Relaxed structures: Y2Si2O7

Biaxial strain was applied to Y2Si2O7 in the (010) plane. Positive strain is tensile. The atoms and the rest of the lattice relaxed, so that the only stress is the imposed one.

Y2Si2O7 (P21/m), -1% biaxial strain in the (010) plane, relaxed in r2SCAN (VASP):
{"group": "P2_1/m", "cell": {"a": 4.991, "b": 8.139, "c": 7.27, "beta": 108.87}, "sites": [["O", "2e", 0.0141, 0.25, 0.6636], ["O", "2e", 0.0718, 0.25, 0.3088], ["O", "2e", 0.4208, 0.75, 0.184], ["O", "4f", 0.2202, 0.0854, 0.9675], ["O", "4f", 0.3302, 0.5808, 0.595], ["Si", "2e", 0.1536, 0.75, 0.5754], ["Si", "2e", 0.2911, 0.25, 0.8689], ["Y", "4f", 0.2261, 0.5084, 0.2526]]}

Y2Si2O7 (P21/m), -1% biaxial strain in the (010) plane, relaxed in PBEsol (VASP):
{"group": "P2_1/m", "cell": {"a": 4.985, "b": 8.1, "c": 7.257, "beta": 109.09}, "sites": [["O", "2e", 0.0123, 0.25, 0.6645], ["O", "2e", 0.0724, 0.25, 0.3074], ["O", "2e", 0.4176, 0.75, 0.1835], ["O", "4f", 0.2206, 0.0836, 0.9691], ["O", "4f", 0.332, 0.5788, 0.5955], ["Si", "2e", 0.1553, 0.75, 0.577], ["Si", "2e", 0.2937, 0.25, 0.871], ["Y", "4f", 0.2238, 0.5095, 0.2533]]}

Y2Si2O7 (P21/m), -0.5% biaxial strain in the (010) plane, relaxed in r2SCAN (VASP):
{"group": "P2_1/m", "cell": {"a": 5.016, "b": 8.106, "c": 7.307, "beta": 108.87}, "sites": [["O", "2e", 0.0124, 0.25, 0.6641], ["O", "2e", 0.0716, 0.25, 0.3107], ["O", "2e", 0.4241, 0.75, 0.1848], ["O", "4f", 0.2188, 0.085, 0.967], ["O", "4f", 0.3304, 0.5806, 0.5942], ["Si", "2e", 0.1533, 0.75, 0.5743], ["Si", "2e", 0.2891, 0.25, 0.8681], ["Y", "4f", 0.2279, 0.5081, 0.2523]]}

Y2Si2O7 (P21/m), -0.5% biaxial strain in the (010) plane, relaxed in PBEsol (VASP):
{"group": "P2_1/m", "cell": {"a": 5.01, "b": 8.067, "c": 7.293, "beta": 109.09}, "sites": [["O", "2e", 0.0107, 0.25, 0.6649], ["O", "2e", 0.072, 0.25, 0.3092], ["O", "2e", 0.4208, 0.75, 0.1843], ["O", "4f", 0.2193, 0.0832, 0.9686], ["O", "4f", 0.3323, 0.5785, 0.5948], ["Si", "2e", 0.1551, 0.75, 0.5759], ["Si", "2e", 0.2918, 0.25, 0.8702], ["Y", "4f", 0.2256, 0.5092, 0.2529]]}

Y2Si2O7 (P21/m), +0.5% biaxial strain in the (010) plane, relaxed in r2SCAN (VASP):
{"group": "P2_1/m", "cell": {"a": 5.067, "b": 8.041, "c": 7.38, "beta": 108.87}, "sites": [["O", "2e", 0.0091, 0.25, 0.6649], ["O", "2e", 0.071, 0.25, 0.3143], ["O", "2e", 0.4306, 0.75, 0.1863], ["O", "4f", 0.2162, 0.0842, 0.9659], ["O", "4f", 0.3308, 0.5801, 0.5929], ["Si", "2e", 0.1529, 0.75, 0.5723], ["Si", "2e", 0.2854, 0.25, 0.8666], ["Y", "4f", 0.2315, 0.5076, 0.2516]]}

Y2Si2O7 (P21/m), +0.5% biaxial strain in the (010) plane, relaxed in PBEsol (VASP):
{"group": "P2_1/m", "cell": {"a": 5.061, "b": 8.002, "c": 7.367, "beta": 109.09}, "sites": [["O", "2e", 0.0073, 0.25, 0.6658], ["O", "2e", 0.0714, 0.25, 0.3129], ["O", "2e", 0.4274, 0.75, 0.1858], ["O", "4f", 0.2166, 0.0824, 0.9676], ["O", "4f", 0.3328, 0.5781, 0.5933], ["Si", "2e", 0.1546, 0.75, 0.5738], ["Si", "2e", 0.288, 0.25, 0.8687], ["Y", "4f", 0.2292, 0.5086, 0.2522]]}

Y2Si2O7 (P21/m), +1% biaxial strain in the (010) plane, relaxed in r2SCAN (VASP):
{"group": "P2_1/m", "cell": {"a": 5.092, "b": 8.008, "c": 7.417, "beta": 108.87}, "sites": [["O", "2e", 0.0076, 0.25, 0.6653], ["O", "2e", 0.0707, 0.25, 0.316], ["O", "2e", 0.4338, 0.75, 0.1871], ["O", "4f", 0.215, 0.0838, 0.9655], ["O", "4f", 0.331, 0.5799, 0.5922], ["Si", "2e", 0.1526, 0.75, 0.5713], ["Si", "2e", 0.2836, 0.25, 0.8659], ["Y", "4f", 0.2332, 0.5073, 0.2514]]}

Y2Si2O7 (P21/m), +1% biaxial strain in the (010) plane, relaxed in PBEsol (VASP):
{"group": "P2_1/m", "cell": {"a": 5.086, "b": 7.97, "c": 7.403, "beta": 109.09}, "sites": [["O", "2e", 0.0057, 0.25, 0.6662], ["O", "2e", 0.071, 0.25, 0.3146], ["O", "2e", 0.4306, 0.75, 0.1865], ["O", "4f", 0.2153, 0.082, 0.9671], ["O", "4f", 0.3331, 0.5779, 0.5927], ["Si", "2e", 0.1544, 0.75, 0.5728], ["Si", "2e", 0.2862, 0.25, 0.8679], ["Y", "4f", 0.231, 0.5083, 0.2519]]}

Y2Si2O7 (P21/m), +1% biaxial strain in the (010) plane, other dimensions held, relaxed in r2SCAN (VASP):
{"group": "P2_1/m", "cell": {"a": 5.092, "b": 8.073, "c": 7.417, "beta": 108.87}, "sites": [["O", "2e", 0.007, 0.25, 0.6654], ["O", "2e", 0.0704, 0.25, 0.316], ["O", "2e", 0.4342, 0.75, 0.187], ["O", "4f", 0.2143, 0.0848, 0.9657], ["O", "4f", 0.3316, 0.581, 0.592], ["Si", "2e", 0.153, 0.75, 0.5712], ["Si", "2e", 0.2829, 0.25, 0.8661], ["Y", "4f", 0.2335, 0.5073, 0.2514]]}

Y2Si2O7 (P21/m), +1% biaxial strain in the (010) plane, other dimensions held, relaxed in PBEsol (VASP):
{"group": "P2_1/m", "cell": {"a": 5.086, "b": 8.035, "c": 7.403, "beta": 109.09}, "sites": [["O", "2e", 0.0051, 0.25, 0.6663], ["O", "2e", 0.0708, 0.25, 0.3146], ["O", "2e", 0.431, 0.75, 0.1864], ["O", "4f", 0.2147, 0.0831, 0.9673], ["O", "4f", 0.3336, 0.579, 0.5925], ["Si", "2e", 0.1547, 0.75, 0.5728], ["Si", "2e", 0.2854, 0.25, 0.8681], ["Y", "4f", 0.2313, 0.5084, 0.2519]]}
